Orthorhombic WRuPtPd from first principles

WRuPtPd was built from TaRuPtPd (Pmmm) by replacing Ta by W.

r2SCAN: meta-GGA DFT (our DFT code), gave the structure
HSE06: hybrid DFT (our DFT code), relaxed for itself
PBEsol: plane-wave DFT (our DFT code), relaxed for itself
RPA@r2SCAN: random-phase approximation (VASP), at the r2SCAN geometry

Computing times, on virtual CPUs of a shared Intel Xeon server
Method | k-points | One run
r2SCAN (our DFT code) | 11×11×10 | 96 s on 1 CPU
r2SCAN (VASP) | 11×11×10 | not given
PBEsol (our DFT code) | 11×11×10 | 77 s on 1 CPU
SCAN (VASP) | 11×11×10 | not given
TM (VASP) | 11×11×10 | not given
HSE06 (our DFT code) | 9×9×8 | 53 s on 4 CPUs
RPA@r2SCAN (VASP) | n/a | not given
One run is the wall time to compute the 4-atom cell from scratch, at fixed geometry with those k-points, plus any analysis of its bands, orbitals and charges, which differs between methods. The RPA's time for a cell covers about twenty starts of its program, on the primitive cell and several k-meshes, which count as one run.

A machine-learned potential finds that this structure, once disturbed, distorts and gains at least 18 meV per atom. The RPA's numerical error is about 5 meV per atom in a crystal with a clear gap and 15 in one without, or at times three times that, so it doesn't resolve smaller differences. HSE06 tends to make a metal's bands too wide and its moments too large, so a GGA is often nearer to measurement. The density of states is a broadened average over interpolated bands, and can be 20% or more from the value at the Fermi level itself.

The crystal is orthorhombic (Pmmm). Its primitive cell in POSCAR format:
WRuPtPd
1.0
3.789 0 0
0 3.8467 0
0 0 4.0304
Ru Pd W Pt
1 1 1 1
Direct
0.5 0.5 0
0 0.5 0.5
0 0 0
0.5 0 0.5

Property | Method and value
Formation energy (eV/atom) | r2SCAN gives −0.032, HSE06 gives −0.065, PBEsol gives −0.069, RPA@r2SCAN gives −0.050
Volume per atom (Å³) | r2SCAN gives 14.69, HSE06 gives 14.51, PBEsol gives 14.48
Bulk modulus (GPa) | PBEsol gives 305
Density of states at E_F (states/eV per atom) | r2SCAN gives 0.80, HSE06 gives 0.52, PBEsol gives 0.91
Shear modulus (GPa) | PBEsol gives 144
Debye temperature from elasticity (K) | PBEsol gives 399

It has no band gap in r2SCAN. It has none in HSE06 either.

At 0 K, r2SCAN finds no imaginary vibration at the zone centre, though HSE06 finds it unstable, with imaginary vibration at the zone centre (down to 32i cm⁻¹).